Relaxed structures: Ga3AlP3As

In Ga3AlP3As, every As atom was replaced by N or Sb. Each began in the structure of Ga3AlP3As, and the atoms and the lattice relaxed within its symmetry.

Ga3AlP3As (Amm2), relaxed in r2SCAN:
{"group": "Amm2", "cell": {"a": 3.897, "b": 7.795, "c": 11.017}, "sites": [["Al", "2a", 0, 0, 0.5046], ["As", "2b", 0.5, 0, 0.3752], ["Ga", "2a", 0, 0, 0.9996], ["Ga", "4e", 0.5, 0.2458, 0.748], ["P", "2b", 0.5, 0, 0.8748], ["P", "4d", 0, 0.2496, 0.125]]}

Ga3AlP3As (Amm2), relaxed in PBEsol:
{"group": "Amm2", "cell": {"a": 3.889, "b": 7.781, "c": 10.994}, "sites": [["Al", "2a", 0, 0, 0.5049], ["As", "2b", 0.5, 0, 0.375], ["Ga", "2a", 0, 0, 0.9995], ["Ga", "4e", 0.5, 0.2456, 0.7479], ["P", "2b", 0.5, 0, 0.8748], ["P", "4d", 0, 0.2491, 0.1251]]}

Ga3AlP3As (Amm2), relaxed in r2SCAN+D3(BJ):
{"group": "Amm2", "cell": {"a": 3.88, "b": 7.76, "c": 10.967}, "sites": [["Al", "2a", 0, 0, 0.5046], ["As", "2b", 0.5, 0, 0.3751], ["Ga", "2a", 0, 0, 0.9996], ["Ga", "4e", 0.5, 0.2457, 0.7479], ["P", "2b", 0.5, 0, 0.8748], ["P", "4d", 0, 0.2495, 0.125]]}

Ga3AlP3N (Amm2), relaxed in r2SCAN+D3(BJ):
{"group": "Amm2", "cell": {"a": 3.638, "b": 7.371, "c": 10.388}, "sites": [["Al", "2a", 0, 0, 0.4724], ["Ga", "2a", 0, 0, 0.0039], ["Ga", "4e", 0.5, 0.2259, 0.2613], ["N", "2b", 0.5, 0, 0.3772], ["P", "2b", 0.5, 0, 0.874], ["P", "4d", 0, 0.2452, 0.625]]}

Ga3AlP3Sb (Amm2), relaxed in r2SCAN:
{"group": "Amm2", "cell": {"a": 3.98, "b": 7.979, "c": 11.283}, "sites": [["Al", "2a", 0, 0, 0.5167], ["Ga", "2a", 0, 0, 0.9976], ["Ga", "4e", 0.5, 0.2377, 0.7437], ["P", "2b", 0.5, 0, 0.873], ["P", "4d", 0, 0.2485, 0.1251], ["Sb", "2b", 0.5, 0, 0.375]]}

Ga3AlP3Sb (Amm2), relaxed in PBEsol:
{"group": "Amm2", "cell": {"a": 3.967, "b": 7.96, "c": 11.247}, "sites": [["Al", "2a", 0, 0, 0.5174], ["Ga", "2a", 0, 0, 0.9972], ["Ga", "4e", 0.5, 0.2377, 0.7436], ["P", "2b", 0.5, 0, 0.8728], ["P", "4d", 0, 0.2475, 0.1251], ["Sb", "2b", 0.5, 0, 0.3751]]}

Ga3AlP3Sb (Amm2), relaxed in r2SCAN+D3(BJ):
{"group": "Amm2", "cell": {"a": 3.96, "b": 7.942, "c": 11.229}, "sites": [["Al", "2a", 0, 0, 0.517], ["Ga", "2a", 0, 0, 0.9975], ["Ga", "4e", 0.5, 0.2377, 0.7437], ["P", "2b", 0.5, 0, 0.873], ["P", "4d", 0, 0.2481, 0.1251], ["Sb", "2b", 0.5, 0, 0.375]]}

Ga3AlP3Sb (Amm2), held on the lattice of Ga3AlP3As, relaxed in r2SCAN:
{"group": "Amm2", "cell": {"a": 3.897, "b": 7.795, "c": 11.017}, "sites": [["Al", "2a", 0, 0, 0.5181], ["Ga", "2a", 0, 0, 0.9967], ["Ga", "4e", 0.5, 0.2376, 0.7432], ["P", "2b", 0.5, 0, 0.873], ["P", "4d", 0, 0.2463, 0.1251], ["Sb", "2b", 0.5, 0, 0.3755]]}

Ga3AlP3Sb (Amm2), held on the lattice of Ga3AlP3As, relaxed in PBEsol:
{"group": "Amm2", "cell": {"a": 3.889, "b": 7.781, "c": 10.994}, "sites": [["Al", "2a", 0, 0, 0.5193], ["Ga", "2a", 0, 0, 0.9959], ["Ga", "4e", 0.5, 0.238, 0.743], ["P", "2b", 0.5, 0, 0.8723], ["P", "4d", 0, 0.2448, 0.1251], ["Sb", "2b", 0.5, 0, 0.3761]]}

Ga3AlP3Sb (Amm2), held on the lattice of Ga3AlP3As, relaxed in r2SCAN+D3(BJ):
{"group": "Amm2", "cell": {"a": 3.88, "b": 7.76, "c": 10.968}, "sites": [["Al", "2a", 0, 0, 0.5185], ["Ga", "2a", 0, 0, 0.9965], ["Ga", "4e", 0.5, 0.2377, 0.7431], ["P", "2b", 0.5, 0, 0.8728], ["P", "4d", 0, 0.2458, 0.1251], ["Sb", "2b", 0.5, 0, 0.3757]]}
